Relaxed structures: Sc3InN

Biaxial strain was applied to Sc3InN in the (111) plane. Positive strain is tensile. The atoms and the rest of the lattice relaxed, so that the only stress is the imposed one.

Sc3InN (Pm-3m), relaxed in r2SCAN-L (VASP):
{"group": "Pm-3m", "cell": {"a": 4.455}, "sites": [["In", "1a", 0, 0, 0], ["N", "1b", 0.5, 0.5, 0.5], ["Sc", "3c", 0, 0.5, 0.5]]}

Sc3InN (Pm-3m), -1.2% biaxial strain in the (111) plane, relaxed in r2SCAN (VASP):
{"group": "R-3m", "cell": {"a": 6.236, "c": 7.773}, "sites": [["In", "3a", 0, 0, 0], ["N", "3b", 0, 0, 0.5], ["Sc", "9e", 0, 0.5, 0]]}

Sc3InN (Pm-3m), -1.2% biaxial strain in the (111) plane, relaxed in PBEsol (VASP):
{"group": "R-3m", "cell": {"a": 6.175, "c": 7.7}, "sites": [["In", "3a", 0, 0, 0], ["N", "3b", 0, 0, 0.5], ["Sc", "9e", 0, 0.5, 0]]}

Sc3InN (Pm-3m), -1.2% biaxial strain in the (111) plane, relaxed in r2SCAN-L (VASP):
{"group": "R-3m", "cell": {"a": 6.224, "c": 7.759}, "sites": [["In", "3a", 0, 0, 0], ["N", "3b", 0, 0, 0.5], ["Sc", "9e", 0, 0.5, 0]]}

Sc3InN (Pm-3m), +1.2% biaxial strain in the (111) plane, relaxed in r2SCAN (VASP):
{"group": "R-3m", "cell": {"a": 6.388, "c": 7.69}, "sites": [["In", "3a", 0, 0, 0], ["N", "3b", 0, 0, 0.5], ["Sc", "9e", 0, 0.5, 0]]}

Sc3InN (Pm-3m), +1.2% biaxial strain in the (111) plane, relaxed in PBEsol (VASP):
{"group": "R-3m", "cell": {"a": 6.325, "c": 7.613}, "sites": [["In", "3a", 0, 0, 0], ["N", "3b", 0, 0, 0.5], ["Sc", "9e", 0, 0.5, 0]]}

Sc3InN (Pm-3m), +1.2% biaxial strain in the (111) plane, relaxed in r2SCAN-L (VASP):
{"group": "R-3m", "cell": {"a": 6.375, "c": 7.674}, "sites": [["In", "3a", 0, 0, 0], ["N", "3b", 0, 0, 0.5], ["Sc", "9e", 0, 0.5, 0]]}

Sc3InN (Pm-3m), +2.4% biaxial strain in the (111) plane, relaxed in r2SCAN (VASP):
{"group": "R-3m", "cell": {"a": 6.463, "c": 7.652}, "sites": [["In", "3a", 0, 0, 0], ["N", "3b", 0, 0, 0.5], ["Sc", "9e", 0, 0.5, 0]]}

Sc3InN (Pm-3m), +2.4% biaxial strain in the (111) plane, relaxed in PBEsol (VASP):
{"group": "R-3m", "cell": {"a": 6.4, "c": 7.572}, "sites": [["In", "3a", 0, 0, 0], ["N", "3b", 0, 0, 0.5], ["Sc", "9e", 0, 0.5, 0]]}

Sc3InN (Pm-3m), +2.4% biaxial strain in the (111) plane, relaxed in r2SCAN-L (VASP):
{"group": "R-3m", "cell": {"a": 6.451, "c": 7.634}, "sites": [["In", "3a", 0, 0, 0], ["N", "3b", 0, 0, 0.5], ["Sc", "9e", 0, 0.5, 0]]}

Sc3InN (Pm-3m), +2.4% biaxial strain in the (111) plane, other dimensions held, relaxed in r2SCAN (VASP):
{"group": "R-3m", "cell": {"a": 6.463, "c": 7.731}, "sites": [["In", "3a", 0, 0, 0], ["N", "3b", 0, 0, 0.5], ["Sc", "9e", 0, 0.5, 0]]}

Sc3InN (Pm-3m), +2.4% biaxial strain in the (111) plane, other dimensions held, relaxed in PBEsol (VASP):
{"group": "R-3m", "cell": {"a": 6.4, "c": 7.655}, "sites": [["In", "3a", 0, 0, 0], ["N", "3b", 0, 0, 0.5], ["Sc", "9e", 0, 0.5, 0]]}

Sc3InN (Pm-3m), +2.4% biaxial strain in the (111) plane, other dimensions held, relaxed in r2SCAN-L (VASP):
{"group": "R-3m", "cell": {"a": 6.451, "c": 7.716}, "sites": [["In", "3a", 0, 0, 0], ["N", "3b", 0, 0, 0.5], ["Sc", "9e", 0, 0.5, 0]]}
